Relaxed structures: La12Y3Sc

One point defect at a time was put into La12Y3Sc: Sc-on-Y antisite (site 1 of 2); Y-on-La antisite (site 5 of 5). The perfect cell has 32 atoms. Its lattice was held, and the atoms relaxed.

A neutral Sc-on-Y antisite (site 1 of 2) in La12Y3Sc (P4/mmm), 32-atom cell, relaxed in r2SCAN:
{"group": "I4/mmm", "cell": {"a": 7.374, "c": 41.92}, "sites": [["La", "4c", 0, 0.5, 0], ["La", "4d", 0, 0.5, 0.25], ["La", "8g", 0, 0.5, 0.1256], ["La", "16m", 0.2459, 0.2459, 0.062], ["La", "16m", 0.2495, 0.2495, 0.3109], ["Sc", "2a", 0, 0, 0], ["Sc", "4e", 0, 0, 0.2498], ["Y", "2b", 0, 0, 0.5], ["Y", "4e", 0, 0, 0.126], ["Y", "4e", 0, 0, 0.3749]]}

A neutral Sc-on-Y antisite (site 1 of 2) in La12Y3Sc (P4/mmm), 32-atom cell, relaxed in PBEsol:
{"group": "I4/mmm", "cell": {"a": 7.181, "c": 40.779}, "sites": [["La", "4c", 0, 0.5, 0], ["La", "4d", 0, 0.5, 0.25], ["La", "8g", 0, 0.5, 0.1255], ["La", "16m", 0.2465, 0.2465, 0.0621], ["La", "16m", 0.2495, 0.2495, 0.311], ["Sc", "2a", 0, 0, 0], ["Sc", "4e", 0, 0, 0.2498], ["Y", "2b", 0, 0, 0.5], ["Y", "4e", 0, 0, 0.1259], ["Y", "4e", 0, 0, 0.3749]]}

A neutral Y-on-La antisite (site 5 of 5) in La12Y3Sc (P4/mmm), 32-atom cell, relaxed in r2SCAN:
32
Lattice="-5.2142 5.2142 0 -5.2142 -5.2142 0 0 -5.2142 20.9599" pbc="T T T"
Y -7.806 -2.607 0.008
Y -2.623 -2.607 0.008
La -5.214 0.015 0.012
La -5.214 5.199 0.012
La -5.214 -2.607 2.647
La -7.821 0 2.667
La -2.607 0 2.667
La -5.214 2.607 2.657
La -5.214 -5.194 5.325
Y -7.806 -2.607 5.316
Y -2.622 -2.607 5.316
La -5.214 -0.02 5.325
La -7.821 0 7.946
La -2.607 0 7.946
La -5.214 2.607 7.924
Y -5.214 -2.607 7.956
La -5.214 -5.216 10.456
Sc -7.799 -2.607 10.453
Sc -2.629 -2.607 10.453
La -5.214 0.001 10.456
La -5.214 -7.821 13.024
La -7.821 -5.214 12.996
La -2.607 -5.214 12.996
La -5.214 -2.607 12.994
La -5.214 -5.226 15.654
Y -7.804 -2.607 15.66
Y -2.625 -2.607 15.66
La -5.214 0.012 15.654
La -5.214 -7.821 18.305
La -7.821 -5.214 18.312
La -2.607 -5.214 18.312
La -5.214 -2.607 18.32

A neutral Y-on-La antisite (site 5 of 5) in La12Y3Sc (P4/mmm), 32-atom cell, relaxed in PBEsol:
32
Lattice="-5.0779 5.0779 0 -5.0779 -5.0779 0 0 -5.0779 20.3897" pbc="T T T"
Y -7.604 -2.539 0.004
Y -2.552 -2.539 0.004
La -5.078 0.006 0.009
La -5.078 5.071 0.009
La -5.078 -2.539 2.58
La -7.617 0 2.585
La -2.539 0 2.585
La -5.078 2.539 2.576
La -5.078 -5.07 5.162
Y -7.613 -2.539 5.158
Y -2.543 -2.539 5.158
La -5.078 -0.008 5.162
Y -5.078 -2.539 7.723
La -7.617 0 7.722
La -2.539 0 7.722
La -5.078 2.539 7.712
La -5.078 -5.081 10.181
Sc -7.603 -2.539 10.177
Sc -2.553 -2.539 10.177
La -5.078 0.003 10.181
La -5.078 -7.617 12.673
La -7.617 -5.078 12.658
La -2.539 -5.078 12.658
La -5.078 -2.539 12.658
La -5.078 -5.084 15.238
Y -7.604 -2.539 15.241
Y -2.552 -2.539 15.241
La -5.078 0.006 15.238
La -5.078 -7.617 17.812
La -7.617 -5.078 17.815
La -2.539 -5.078 17.815
La -5.078 -2.539 17.821
